Relaxed structures from a DFT study of vanadium (V, which isn't a vacancy) on Be's site in BeO (P63mc)

They can include metastable forms and reference structures, such as a clean host or a free molecule. Learned potentials proposed many of the starting structures, and made any amorphous part.

A periodic cell (Be51O52V, charge +3), relaxed in r2SCAN:
104
Lattice="6.7271 6.991 0 -2.6908 9.3213 0 4.0363 2.3303 8.741" pbc="T T T"
Be 1.474 3.987 0.046
Be 5.344 6.055 0.047
Be 0.011 6.203 0.007
Be 2.692 6.23 0.008
Be -1.32 8.379 0.045
Be 1.328 8.537 0.007
Be 3.879 8.603 0.043
Be 0.154 10.924 0.047
Be 2.69 10.891 0.008
Be 5.262 10.983 0.044
Be 1.359 13.197 0.009
Be 4.021 13.197 0.007
O 0.001 6.212 1.65
O -1.344 8.538 1.647
O 1.34 8.544 1.65
O 4.028 8.547 1.647
O 6.724 8.545 1.618
O 5.381 10.885 1.648
O 1.35 3.889 1.654
O 4.031 3.878 1.662
O 2.693 6.218 1.655
O 5.371 6.21 1.653
O 0.007 10.872 1.654
O 2.699 10.876 1.654
O 4.031 13.212 1.653
Be 2.701 3.109 2.212
Be 4.011 5.42 2.201
Be 1.348 5.469 2.2
Be 0.021 7.747 2.206
Be 5.249 7.698 2.25
Be 2.662 7.764 2.203
Be 1.377 10.084 2.2
Be 4.028 10.107 2.213
Be 6.724 10.251 2.25
Be 2.694 12.426 2.193
Be 5.377 12.46 2.203
Be 4.035 14.746 2.21
Be -1.215 10.017 2.251
O 1.342 5.44 3.833
O -0.001 7.767 3.838
O 2.69 7.771 3.835
O 5.38 7.768 3.827
O 8.072 7.765 3.827
O 1.344 10.094 3.833
O 4.037 10.096 3.837
O 6.725 10.1 3.826
O 5.383 12.428 3.835
O 4.04 14.76 3.835
O 2.692 3.108 3.859
O 4.036 5.434 3.857
O 2.688 12.429 3.857
Be 4.04 3.883 4.313
Be 1.333 3.902 4.36
Be 2.671 6.23 4.352
Be 5.401 6.215 4.36
Be 1.341 8.54 4.375
Be 6.726 8.546 4.373
Be 4.024 8.55 4.382
Be 0.008 10.857 4.361
Be 2.69 10.855 4.351
Be 5.367 10.882 4.382
Be 4.054 13.21 4.352
Be 6.723 13.209 4.375
Be 5.386 15.52 4.383
O 2.683 6.222 6.013
O 5.393 6.22 6.013
O 1.342 8.548 6.025
O 4.038 8.54 6.023
O 6.729 8.549 6.013
O 9.412 8.534 6.013
O 2.688 10.863 6.013
O 5.376 10.876 6.023
O 8.059 10.882 6.012
O 4.046 13.208 6.014
O 6.729 13.207 6.025
O 5.379 15.533 6.025
O 4.034 3.884 6.112
Be 2.632 3.077 6.37
Be 4.036 5.502 6.37
Be 2.746 12.395 6.371
Be 2.684 7.786 6.543
Be 5.387 7.784 6.543
Be 8.057 7.754 6.544
Be 1.342 10.083 6.537
Be 4.045 10.085 6.544
Be 6.707 10.096 6.543
Be 5.4 12.425 6.544
Be 8.06 12.441 6.537
Be 4.05 14.761 6.54
Be 6.728 14.759 6.55
O 6.726 5.428 8.217
O 4.04 5.547 8.184
O 2.681 7.786 8.208
O 5.394 7.778 8.206
O 8.058 7.752 8.209
O 9.317 10.044 8.181
O 4.038 10.08 8.205
O 6.709 10.1 8.203
O 2.786 12.375 8.183
O 5.401 12.425 8.209
O 8.082 12.429 8.214
O 6.726 14.759 8.213
O 8.064 17.099 8.215
V 4.04 3.888 8.625

A periodic cell (Be51O52V, charge +1, atomic moments summing to 1.9 μB), relaxed in r2SCAN:
104
Lattice="6.7271 6.991 0 -2.6908 9.3213 0 4.0363 2.3303 8.741" pbc="T T T"
Be 1.398 3.964 0.019
Be 5.321 6.13 0.02
Be 0.007 6.209 0.001
Be 2.69 6.224 0.005
Be -1.302 8.458 0.016
Be 1.337 8.537 0.001
Be 3.94 8.551 0.016
Be 0.104 10.867 0.02
Be 2.714 10.882 0.007
Be 5.337 10.968 0.016
Be 1.336 13.182 0.008
Be 4.017 13.223 0.007
O 0 6.213 1.649
O -1.346 8.54 1.648
O 1.341 8.544 1.649
O 4.031 8.547 1.648
O 5.382 10.883 1.649
O 1.351 3.886 1.656
O 4.031 3.878 1.661
O 2.694 6.216 1.657
O 5.37 6.21 1.656
O 6.726 8.545 1.725
O 0.005 10.874 1.656
O 2.697 10.879 1.656
O 4.029 13.21 1.656
Be 2.694 3.106 2.203
Be 1.344 5.447 2.191
Be 4.026 5.428 2.202
Be 0.005 7.763 2.193
Be 2.682 7.768 2.192
Be 5.354 7.756 2.213
Be -1.323 10.081 2.214
Be 1.356 10.092 2.19
Be 4.037 10.101 2.191
Be 6.725 10.127 2.213
Be 2.688 12.43 2.197
Be 5.381 12.44 2.192
Be 4.033 14.758 2.191
O 1.343 5.44 3.831
O -0.001 7.767 3.836
O 2.688 7.771 3.833
O 5.375 7.766 3.841
O 8.075 7.762 3.842
O 1.345 10.094 3.83
O 4.039 10.096 3.832
O 6.724 10.104 3.841
O 5.383 12.429 3.833
O 4.038 14.761 3.831
O 2.695 3.109 3.863
O 4.034 5.426 3.863
O 2.683 12.431 3.861
Be 1.334 3.894 4.364
Be 4.035 3.882 4.384
Be 2.678 6.224 4.359
Be 5.391 6.217 4.364
Be 1.341 8.543 4.369
Be 4.032 8.544 4.372
Be 6.727 8.546 4.37
Be 0.001 10.86 4.364
Be 2.691 10.86 4.357
Be 5.376 10.879 4.372
Be 4.047 13.211 4.358
Be 6.727 13.208 4.369
Be 5.383 15.529 4.374
O 2.676 6.233 6.003
O 5.401 6.226 6.005
O 4.037 8.539 6.019
O 6.73 8.55 6.018
O 9.409 8.525 6.005
O 1.337 8.55 6.019
O 2.691 10.852 6.002
O 5.373 10.877 6.019
O 8.052 10.886 6.005
O 4.058 13.209 6.003
O 6.733 13.209 6.019
O 5.379 15.527 6.022
O 4.036 3.884 6.165
Be 4.037 5.534 6.493
Be 2.679 7.789 6.549
Be 5.39 7.782 6.549
Be 1.339 10.095 6.546
Be 4.042 10.083 6.549
Be 6.708 10.1 6.548
Be 9.334 10.052 6.494
Be 2.774 12.379 6.491
Be 5.403 12.427 6.55
Be 8.071 12.436 6.545
Be 4.042 14.755 6.548
Be 8.059 7.749 6.55
Be 6.726 14.759 6.554
O 4.038 5.683 8.146
O 9.205 9.977 8.146
O 2.906 12.305 8.144
O 6.711 5.414 8.211
O 8.041 7.723 8.207
O 2.665 7.817 8.205
O 5.401 7.797 8.204
O 4.052 10.065 8.201
O 6.692 10.098 8.202
O 5.437 12.424 8.206
O 8.099 12.426 8.208
O 6.725 14.759 8.211
O 8.06 17.116 8.209
V 4.039 3.884 8.539

A periodic cell (Be51O52V, charge -1, atomic moments summing to 3.3 μB), relaxed in r2SCAN:
104
Lattice="6.7271 6.991 0 -2.6908 9.3213 0 4.0363 2.3303 8.741" pbc="T T T"
Be 2.722 10.88 0
Be 1.333 13.181 -0.001
O 1.352 3.889 1.663
O 4.032 3.875 1.663
O 0.001 6.207 1.652
O 2.697 6.219 1.658
O 5.366 6.208 1.665
O -1.341 8.537 1.656
O 1.337 8.546 1.652
O 4.026 8.549 1.656
O 0.01 10.872 1.663
O 2.702 10.881 1.661
O 5.382 10.886 1.657
O 4.026 13.212 1.659
O 6.724 8.546 1.873
Be 2.686 3.101 2.192
Be 1.348 5.439 2.178
Be 4.032 5.43 2.193
Be -0.003 7.764 2.179
Be 2.688 7.773 2.18
Be 5.38 7.772 2.209
Be -1.352 10.098 2.207
Be 1.349 10.096 2.18
Be 4.048 10.096 2.182
Be 6.727 10.096 2.21
Be 2.686 12.431 2.194
Be 5.38 12.431 2.18
Be 4.032 14.772 2.177
O 1.343 5.445 3.825
O 0.001 7.763 3.833
O 2.687 7.772 3.83
O 1.35 10.092 3.825
O 4.042 10.095 3.834
O 5.381 12.431 3.83
O 4.039 14.764 3.826
O 2.694 3.108 3.859
O 4.032 5.424 3.858
O 5.36 7.759 3.869
O 8.089 7.753 3.866
O 6.722 10.123 3.869
O 2.684 12.431 3.855
Be 1.334 3.897 4.37
Be 4.032 3.88 4.414
Be 2.68 6.222 4.36
Be 5.387 6.217 4.371
Be 1.342 8.542 4.366
Be 4.032 8.54 4.382
Be 6.728 8.548 4.362
Be 0.003 10.861 4.37
Be 2.693 10.86 4.36
Be 5.377 10.882 4.381
Be 4.045 13.215 4.358
Be 6.726 13.207 4.366
Be 5.386 15.532 4.375
O 2.67 6.236 5.986
O 5.41 6.225 5.996
O 1.337 8.544 6.01
O 4.036 8.535 6.027
O 9.414 8.519 5.994
O 6.734 8.554 6.022
O 2.69 10.84 5.985
O 5.364 10.881 6.027
O 8.045 10.898 5.994
O 4.066 13.216 5.983
O 6.73 13.211 6.011
O 5.385 15.527 6.018
O 4.037 3.881 6.137
Be 4.037 5.539 6.547
Be 9.324 10.05 6.546
Be 1.339 10.097 6.548
Be 2.784 12.373 6.537
Be 8.075 12.437 6.549
Be 2.678 7.78 6.567
Be 5.397 7.775 6.569
Be 8.067 7.754 6.565
Be 4.033 10.081 6.573
Be 6.71 10.106 6.567
Be 5.397 12.434 6.568
Be 4.041 14.753 6.551
Be 6.726 14.759 6.556
O 4.031 5.821 8.097
O 9.066 9.914 8.095
O 3.046 12.228 8.084
O 6.736 5.423 8.193
O 8.041 7.697 8.211
O 2.641 7.832 8.209
O 5.428 7.81 8.211
O 4.05 10.031 8.21
O 6.654 10.114 8.209
O 5.466 12.439 8.211
O 8.084 12.443 8.193
O 6.727 14.758 8.208
O 8.054 17.086 8.189
V 4.054 3.857 8.572
Be 5.392 6.242 8.733
Be 4.045 8.523 8.732
Be 9.381 8.528 8.735
Be 6.738 8.562 8.733
Be 2.708 10.848 8.731
Be 5.354 10.875 8.732
Be 8.02 10.872 8.732
Be 4.082 13.189 8.736
Be 9.413 13.256 8.734
Be 8.053 15.559 8.74

A periodic cell (Be51O52V, charge -3, atomic moments summing to 3.2 μB), relaxed in r2SCAN:
104
Lattice="6.7271 6.991 0 -2.6908 9.3213 0 4.0363 2.3303 8.741" pbc="T T T"
Be 1.281 3.417 0.144
Be -0.423 11.029 0.14
V 0.015 1.537 0.166
O 1.348 8.538 1.65
O 4.032 13.22 1.649
O 4.042 3.877 1.654
O 0.005 6.22 1.653
O 2.702 6.228 1.655
O 5.354 6.198 1.678
O -1.323 8.517 1.673
O 4.013 8.542 1.667
O 2.725 10.877 1.651
O 5.383 10.911 1.667
O 1.377 3.943 1.754
O 0.086 10.866 1.756
O 6.648 8.526 2.148
Be -1.353 10.129 2.147
Be 2.694 3.099 2.209
Be 4.026 5.424 2.175
Be 1.354 5.46 2.169
Be 0.007 7.768 2.171
Be 2.684 7.773 2.166
Be 1.38 10.087 2.17
Be 4.067 10.097 2.171
Be 6.743 10.097 2.193
Be 2.695 12.427 2.168
Be 5.391 12.443 2.17
Be 4.04 14.783 2.171
Be 5.329 7.747 2.262
O 4.025 5.425 3.835
O 1.343 5.468 3.832
O 0.009 7.766 3.834
O 2.682 7.776 3.826
O 1.376 10.078 3.829
O 4.056 10.093 3.828
O 2.697 12.427 3.823
O 5.385 12.444 3.823
O 4.04 14.772 3.819
O 2.697 3.109 3.864
O 5.304 7.732 3.928
O 8.117 7.744 3.893
O 6.724 10.163 3.908
Be 2.677 6.229 4.35
Be 6.726 8.548 4.313
Be 2.705 10.852 4.341
Be 4.054 13.223 4.346
Be 1.335 3.912 4.37
Be 4.034 3.88 4.377
Be 5.381 6.209 4.385
Be 1.347 8.54 4.369
Be 4.02 8.541 4.406
Be 0.014 10.853 4.359
Be 5.386 10.89 4.391
Be 6.727 13.214 4.371
Be 5.396 15.545 4.374
O 2.69 10.832 5.945
O 4.068 13.224 5.95
O 4.041 3.887 6.009
O 2.663 6.241 5.957
O 5.418 6.214 5.985
O 1.341 8.538 6.009
O 4.021 8.545 6.034
O 6.743 8.555 6.008
O 5.36 10.879 6.026
O 8.058 10.909 5.988
O 6.726 13.216 6.005
O 5.401 15.534 6.01
O 6.744 17.844 5.982
Be 2.655 3.09 6.509
Be 4.041 5.499 6.501
Be 1.349 10.096 6.537
Be 2.748 12.398 6.472
Be 8.073 12.443 6.544
Be 2.69 7.768 6.575
Be 5.399 7.765 6.603
Be 8.075 7.771 6.558
Be 4.027 10.097 6.584
Be 6.723 10.103 6.566
Be 5.374 12.435 6.608
Be 4.051 14.758 6.559
Be 6.726 14.757 6.56
O 3.992 5.752 7.995
O 9.163 9.955 8.031
O 2.946 12.232 7.96
O 6.8 5.459 8.149
O 8.068 7.729 8.204
O 2.655 7.817 8.208
O 5.406 7.876 8.18
O 4.038 10.064 8.213
O 6.703 10.111 8.204
O 5.497 12.389 8.183
O 8.083 12.45 8.176
O 6.741 14.759 8.202
O 8.06 17.071 8.171
Be 4.071 8.528 8.714
Be 6.714 8.543 8.709
Be 9.428 8.575 8.726
Be 2.674 10.906 8.719
Be 5.373 10.899 8.708
Be 8.093 10.88 8.715
Be 6.723 13.189 8.717
Be 9.438 13.198 8.721
Be 5.371 15.523 8.721
Be 8.069 15.55 8.726

A periodic cell (Be51O52V, charge -2, atomic moments summing to 3.8 μB), relaxed in r2SCAN:
104
Lattice="6.7271 6.991 0 -2.6908 9.3213 0 4.0363 2.3303 8.741" pbc="T T T"
V 0.032 1.541 0.149
O 4.027 13.216 1.65
O 1.354 3.907 1.683
O 4.031 3.873 1.65
O 0.003 6.209 1.653
O 2.694 6.22 1.655
O 5.356 6.199 1.681
O -1.325 8.517 1.68
O 1.341 8.541 1.653
O 4.011 8.543 1.672
O 0.034 10.867 1.686
O 2.707 10.876 1.652
O 5.377 10.905 1.675
O 6.704 8.555 2.131
Be 2.681 3.096 2.185
Be 1.348 5.444 2.175
Be 4.028 5.427 2.18
Be 0.003 7.76 2.18
Be 2.685 7.772 2.177
Be 5.36 7.765 2.236
Be -1.349 10.096 2.204
Be 1.358 10.092 2.174
Be 4.055 10.093 2.181
Be 6.721 10.116 2.233
Be 2.689 12.429 2.174
Be 5.379 12.44 2.176
Be 4.034 14.777 2.176
O 2.685 3.103 3.842
O 4.024 5.425 3.836
O 1.342 5.454 3.824
O 0.007 7.758 3.839
O 2.681 7.773 3.831
O 1.361 10.084 3.82
O 4.048 10.093 3.836
O 2.69 12.427 3.825
O 5.379 12.441 3.828
O 4.038 14.768 3.823
O 5.322 7.743 3.913
O 8.116 7.736 3.899
O 6.717 10.163 3.913
Be 6.726 8.549 4.326
Be 2.697 10.855 4.344
Be 4.045 13.222 4.343
Be 1.334 3.906 4.373
Be 4.028 3.878 4.372
Be 2.678 6.223 4.352
Be 5.38 6.212 4.372
Be 1.344 8.538 4.368
Be 4.023 8.539 4.399
Be 0.011 10.855 4.366
Be 5.375 10.893 4.397
Be 6.724 13.207 4.37
Be 5.393 15.532 4.382
O 4.038 3.883 6.014
O 2.664 6.232 5.968
O 5.415 6.218 5.984
O 1.34 8.534 6.01
O 4.029 8.539 6.041
O 6.736 8.556 6.024
O 2.687 10.835 5.956
O 5.358 10.887 6.039
O 8.053 10.906 5.987
O 4.064 13.226 5.955
O 6.721 13.21 6.012
O 5.393 15.529 6.022
O 6.74 17.84 5.981
Be 2.648 3.085 6.508
Be 4.039 5.489 6.502
Be 1.345 10.092 6.539
Be 2.74 12.397 6.476
Be 8.071 12.437 6.544
Be 4.044 14.757 6.542
Be 2.685 7.763 6.575
Be 5.397 7.766 6.57
Be 8.078 7.771 6.563
Be 4.022 10.095 6.584
Be 6.723 10.108 6.567
Be 5.373 12.438 6.577
Be 6.727 14.757 6.559
O 4.033 5.746 8.017
O 9.147 9.95 8.024
O 2.973 12.261 7.98
O 6.753 5.44 8.173
O 8.06 7.725 8.21
O 2.657 7.8 8.213
O 5.415 7.793 8.213
O 4.04 10.052 8.217
O 6.682 10.113 8.211
O 5.428 12.44 8.215
O 8.063 12.447 8.177
O 6.729 14.757 8.205
O 8.063 17.066 8.171
Be 5.368 6.163 8.735
Be 4.042 8.529 8.729
Be 6.736 8.556 8.726
Be 9.443 8.585 8.735
Be 2.651 10.918 8.734
Be 5.361 10.877 8.728
Be 8.106 10.882 8.729
Be 3.973 13.212 8.739
Be 6.737 13.203 8.733
Be 9.439 13.169 8.734
Be 5.375 15.529 8.728
Be 8.069 15.546 8.73

A periodic cell (Be51O52V, atomic moments summing to 2.7 μB), relaxed in r2SCAN:
104
Lattice="6.7271 6.991 0 -2.6908 9.3213 0 4.0363 2.3303 8.741" pbc="T T T"
Be 1.387 3.953 0.006
Be 5.302 6.133 0.009
Be -1.304 8.503 0.001
Be 3.936 8.518 0.003
Be 0.069 10.858 0.006
Be 2.73 10.874 0.004
Be 5.382 10.971 0.002
Be 1.333 13.164 0.006
Be 4.021 13.232 0.004
O -1.344 8.543 1.649
O 4.029 8.545 1.647
O 5.389 10.886 1.648
O 1.357 3.89 1.661
O 4.035 3.873 1.665
O 0.003 6.214 1.65
O 2.699 6.218 1.658
O 5.368 6.205 1.658
O 1.339 8.546 1.652
O 0.008 10.874 1.66
O 2.704 10.879 1.657
O 4.031 13.211 1.658
O 6.719 8.545 1.785
Be 2.692 3.102 2.196
Be 1.348 5.443 2.186
Be 4.03 5.426 2.2
Be 0 7.767 2.187
Be 2.686 7.77 2.188
Be 5.375 7.765 2.211
Be -1.347 10.097 2.201
Be 1.352 10.096 2.185
Be 4.047 10.099 2.183
Be 6.731 10.103 2.205
Be 2.69 12.43 2.197
Be 5.385 12.437 2.187
Be 4.035 14.765 2.183
O 1.345 5.443 3.83
O 0.001 7.766 3.835
O 2.69 7.772 3.833
O 8.081 7.757 3.849
O 1.351 10.094 3.828
O 4.042 10.097 3.831
O 5.384 12.431 3.832
O 4.04 14.761 3.827
O 2.696 3.108 3.862
O 4.034 5.423 3.863
O 5.368 7.762 3.853
O 6.724 10.113 3.851
O 2.682 12.433 3.862
Be 1.334 3.895 4.364
Be 4.031 3.88 4.403
Be 2.683 6.223 4.363
Be 5.392 6.217 4.367
Be 1.344 8.545 4.367
Be 4.035 8.544 4.375
Be 6.728 8.547 4.362
Be 0.001 10.857 4.362
Be 2.693 10.863 4.362
Be 5.378 10.881 4.373
Be 4.046 13.213 4.361
Be 6.729 13.208 4.369
Be 5.385 15.531 4.372
O 2.679 6.238 5.999
O 5.411 6.229 5.998
O 4.038 8.541 6.022
O 9.408 8.512 5.993
O 1.34 8.55 6.016
O 6.734 8.552 6.018
O 2.691 10.853 5.999
O 5.368 10.881 6.02
O 8.044 10.889 5.998
O 4.061 13.211 5.996
O 6.739 13.208 6.019
O 5.384 15.521 6.019
O 4.023 3.883 6.171
Be 4.048 5.554 6.532
Be 9.302 10.028 6.519
Be 1.339 10.099 6.549
Be 2.783 12.38 6.535
Be 8.081 12.433 6.548
Be 8.059 7.741 6.556
Be 2.682 7.791 6.556
Be 5.397 7.783 6.559
Be 4.038 10.086 6.559
Be 6.703 10.102 6.555
Be 5.403 12.432 6.559
Be 4.043 14.752 6.553
Be 6.73 14.758 6.556
O 4.07 5.779 8.128
O 9.085 9.89 8.117
O 2.962 12.291 8.133
O 6.724 5.413 8.205
O 8.029 7.682 8.209
O 2.658 7.834 8.206
O 5.419 7.818 8.208
O 4.047 10.059 8.204
O 6.656 10.107 8.204
O 5.457 12.433 8.21
O 8.122 12.416 8.206
O 6.736 14.754 8.211
O 8.055 17.115 8.204
V 3.968 3.881 8.505
Be 4.05 8.543 8.737
Be 6.731 8.556 8.739
Be 5.359 10.876 8.739

A periodic cell (Be51O52V, charge +2, atomic moments summing to 1 μB), relaxed in r2SCAN:
104
Lattice="6.7271 6.991 0 -2.6908 9.3213 0 4.0363 2.3303 8.741" pbc="T T T"
Be 1.434 3.968 0.036
Be 5.331 6.079 0.041
Be 0.011 6.211 0.005
Be 2.688 6.224 0.01
Be -1.312 8.437 0.027
Be 1.329 8.541 0.006
Be 3.896 8.579 0.037
Be 0.119 10.897 0.036
Be 2.703 10.888 0.009
Be 5.315 10.968 0.027
Be 1.349 13.187 0.012
Be 4.026 13.209 0.008
O 0.001 6.214 1.649
O -1.346 8.541 1.644
O 1.34 8.545 1.65
O 6.723 8.544 1.637
O 5.382 10.883 1.644
O 1.353 3.886 1.659
O 4.033 3.878 1.665
O 2.693 6.215 1.659
O 5.37 6.205 1.659
O 4.025 8.547 1.651
O 0.006 10.875 1.659
O 2.697 10.879 1.655
O 4.032 13.21 1.655
Be 2.697 3.107 2.209
Be 4.018 5.424 2.206
Be 1.344 5.454 2.196
Be 5.314 7.734 2.222
Be 0.01 7.759 2.198
Be 2.671 7.765 2.2
Be -1.298 10.063 2.212
Be 1.361 10.09 2.196
Be 4.033 10.105 2.201
Be 6.722 10.16 2.212
Be 2.692 12.428 2.197
Be 5.382 12.446 2.195
Be 4.037 14.751 2.2
O 1.343 5.441 3.834
O 0 7.768 3.837
O 2.69 7.77 3.837
O 5.381 7.768 3.828
O 8.07 7.766 3.827
O 1.345 10.095 3.834
O 4.038 10.098 3.834
O 6.725 10.098 3.826
O 5.385 12.427 3.833
O 4.041 14.759 3.832
O 2.695 3.11 3.868
O 4.036 5.429 3.867
O 2.685 12.431 3.864
Be 4.039 3.883 4.348
Be 1.33 3.897 4.357
Be 2.676 6.226 4.36
Be 5.399 6.217 4.362
Be 1.342 8.542 4.371
Be 4.031 8.548 4.373
Be 6.727 8.546 4.37
Be 0.002 10.856 4.357
Be 2.69 10.859 4.358
Be 5.375 10.879 4.371
Be 4.053 13.21 4.357
Be 6.725 13.21 4.371
Be 5.385 15.529 4.373
O 2.68 6.229 6.012
O 5.401 6.226 6.008
O 1.342 8.55 6.022
O 4.04 8.54 6.019
O 6.731 8.55 6.014
O 9.409 8.527 6.011
O 2.691 10.859 6.011
O 5.375 10.878 6.018
O 8.053 10.883 6.011
O 4.056 13.211 6.008
O 6.733 13.21 6.022
O 5.383 15.531 6.02
O 4.031 3.883 6.178
Be 2.612 3.064 6.425
Be 4.04 5.531 6.454
Be 8.056 7.748 6.549
Be 2.684 7.789 6.546
Be 5.391 7.784 6.548
Be 1.342 10.088 6.542
Be 4.045 10.085 6.545
Be 6.704 10.097 6.547
Be 2.771 12.385 6.456
Be 5.404 12.428 6.548
Be 8.066 12.44 6.542
Be 4.051 14.76 6.546
Be 6.729 14.76 6.553
O 6.726 5.426 8.213
O 4.068 5.612 8.161
O 8.047 7.734 8.209
O 2.68 7.798 8.205
O 5.397 7.788 8.205
O 9.236 9.992 8.187
O 4.042 10.08 8.201
O 6.694 10.098 8.203
O 2.852 12.366 8.16
O 5.42 12.426 8.209
O 8.098 12.423 8.21
O 6.731 14.76 8.213
O 8.063 17.111 8.211
V 3.995 3.866 8.531

A periodic cell (Be51O52V, charge -5), relaxed in r2SCAN:
104
Lattice="6.7271 6.991 0 -2.6908 9.3213 0 4.0363 2.3303 8.741" pbc="T T T"
Be 4.022 13.249 0.002
Be 1.227 3.478 0.135
Be 5.695 6.535 0.157
Be -1.707 8.906 0.17
Be -0.521 11.008 0.181
V -0.02 1.554 0.272
O 4.041 8.546 1.614
O 5.4 10.887 1.619
O 0.026 6.194 1.671
O 2.719 6.237 1.672
O 1.366 8.522 1.671
O 2.741 10.85 1.664
O 1.364 13.156 1.675
O 4.053 13.174 1.665
O 1.479 3.994 1.793
O 5.341 6.05 1.779
O -1.297 8.427 1.766
O 0.116 10.859 1.764
Be 0.15 3.086 1.909
Be 5.463 7.657 1.925
Be -1.388 10.104 1.885
Be 2.724 3.074 2.23
Be 4.012 5.378 2.199
Be 1.385 5.481 2.201
Be 0.026 7.741 2.197
Be 2.725 7.774 2.167
Be 1.384 10.067 2.186
Be 4.1 10.072 2.169
Be 2.71 12.401 2.17
Be 5.415 12.41 2.174
Be 4.057 14.727 2.23
O 6.681 8.57 2.301
O 2.698 7.777 3.83
O 1.386 10.063 3.843
O 4.07 10.079 3.821
O 2.708 12.405 3.825
O 5.395 12.43 3.825
O 2.7 3.084 3.877
O 4.007 5.4 3.863
O 1.348 5.479 3.853
O 0.029 7.746 3.87
O 4.047 14.737 3.865
O 5.309 7.705 3.966
O 8.127 7.716 3.97
Be 6.722 8.541 3.967
O 6.731 10.182 3.965
Be 1.323 3.897 4.367
Be 4.032 3.859 4.367
Be 2.683 6.229 4.352
Be 5.387 6.214 4.389
Be 1.356 8.532 4.383
Be 4.065 8.519 4.405
Be -0.01 10.826 4.381
Be 2.716 10.829 4.351
Be 5.408 10.865 4.399
Be 4.065 13.203 4.36
Be 6.732 13.205 4.391
Be 5.394 15.546 4.403
O 4.038 3.876 5.975
O 5.408 6.184 6.009
O 2.652 6.251 5.955
O 1.337 8.536 6.024
O 4.013 8.538 6.044
O 2.69 10.821 5.951
O 5.348 10.881 6.032
O 8.052 10.923 5.982
O 4.077 13.208 5.955
O 6.724 13.208 6.024
O 5.392 15.502 6.049
O 6.749 17.842 6.005
O 6.726 8.544 6.118
Be 2.736 12.393 6.436
Be 2.646 3.092 6.473
Be 4.026 5.47 6.47
Be 6.708 10.067 6.548
Be 8.069 12.436 6.546
Be 2.689 7.783 6.572
Be 5.412 7.759 6.611
Be 8.048 7.776 6.609
Be 1.34 10.106 6.58
Be 4.026 10.093 6.629
Be 5.369 12.414 6.623
Be 4.04 14.736 6.589
Be 6.716 14.756 6.583
O 2.915 12.295 7.91
O 3.92 5.675 7.965
O 9.154 10.051 7.975
O 6.749 5.414 8.19
O 8.003 7.695 8.216
O 2.649 7.821 8.208
O 5.369 7.786 8.226
O 4.106 10.04 8.201
O 6.692 10.089 8.213
O 5.507 12.368 8.19
O 8.075 12.454 8.185
O 6.732 14.749 8.223
O 8.052 17.063 8.183
Be 6.718 8.496 8.702
Be 4.074 8.56 8.721
Be 5.347 10.875 8.712
Be 8.015 10.855 8.666
Be 6.71 13.184 8.735
Be 9.408 13.262 8.679
Be 5.345 15.532 8.734

A periodic cell (Be51O52V, charge -5, atomic moments summing to 1.6 μB), relaxed in r2SCAN:
104
Lattice="6.7271 6.991 0 -2.6908 9.3213 0 4.0363 2.3303 8.741" pbc="T T T"
Be 5.762 6.515 0.145
Be 1.268 3.413 0.151
Be -1.651 8.916 0.151
Be -0.495 10.956 0.167
V 0.012 1.534 0.258
O 4.045 3.859 1.661
O 5.337 6.139 1.746
O 0.023 6.196 1.668
O 2.703 6.226 1.666
O 1.36 8.52 1.671
O 4.005 8.535 1.674
O 2.741 10.856 1.661
O 5.385 10.92 1.67
O 4.034 13.198 1.661
O 1.42 3.96 1.764
O -1.288 8.411 1.795
Be -1.373 10.097 1.837
O 0.144 10.869 1.79
Be 6.78 10.109 2.109
Be 2.71 3.072 2.213
Be 4.016 5.401 2.168
Be 1.37 5.463 2.178
Be 0.029 7.737 2.205
Be 5.353 7.714 2.19
Be 2.69 7.761 2.176
Be 1.39 10.064 2.192
Be 4.083 10.083 2.172
Be 2.697 12.412 2.159
Be 5.398 12.445 2.173
Be 4.052 14.761 2.208
O 6.68 8.541 2.278
O 4.011 5.408 3.842
O 1.349 5.468 3.845
O 2.686 7.766 3.842
O 1.387 10.054 3.846
O 4.068 10.081 3.826
O 2.699 12.409 3.816
O 5.391 12.442 3.825
O 4.032 14.751 3.849
O 2.693 3.094 3.865
O 0.032 7.741 3.878
O 5.287 7.706 3.914
O 6.731 10.194 3.901
O 8.126 7.721 3.989
Be 6.748 8.532 4.053
Be 2.709 10.83 4.342
Be 4.059 13.216 4.341
Be 1.337 3.902 4.369
Be 4.023 3.867 4.355
Be 2.682 6.22 4.358
Be 5.378 6.198 4.387
Be 1.352 8.526 4.394
Be 4.034 8.527 4.414
Be -0.001 10.829 4.374
Be 5.397 10.881 4.396
Be 6.732 13.204 4.392
Be 5.396 15.543 4.393
O 2.691 10.812 5.929
O 4.082 13.219 5.924
O 4.031 3.885 5.961
O 2.659 6.235 5.965
O 5.411 6.201 5.992
O 1.341 8.521 6.026
O 4.013 8.534 6.037
O 5.356 10.882 6.022
O 8.052 10.91 5.981
O 6.725 13.2 6.021
O 5.397 15.499 6.036
O 6.756 17.842 5.999
O 6.723 8.558 6.054
Be 2.736 12.396 6.387
Be 2.653 3.08 6.496
Be 4.04 5.473 6.487
Be 2.69 7.765 6.592
Be 5.413 7.772 6.611
Be 8.053 7.773 6.589
Be 1.346 10.094 6.573
Be 4.021 10.1 6.625
Be 6.715 10.076 6.567
Be 5.361 12.42 6.619
Be 8.068 12.429 6.553
Be 4.046 14.738 6.579
Be 6.718 14.749 6.583
O 2.928 12.294 7.838
O 3.98 5.697 7.986
O 9.156 10.003 8.002
O 6.767 5.409 8.172
O 7.986 7.689 8.185
O 2.661 7.792 8.221
O 5.381 7.835 8.201
O 4.097 10.052 8.2
O 6.713 10.105 8.217
O 5.494 12.37 8.189
O 8.072 12.454 8.181
O 6.731 14.741 8.219
O 8.063 17.029 8.163
Be 6.726 8.513 8.691
Be 4.071 8.558 8.714
Be 5.356 10.873 8.711
Be 8.087 10.873 8.71
Be 6.708 13.181 8.727
Be 9.437 13.176 8.723
Be 5.345 15.535 8.712
Be 8.07 15.558 8.732
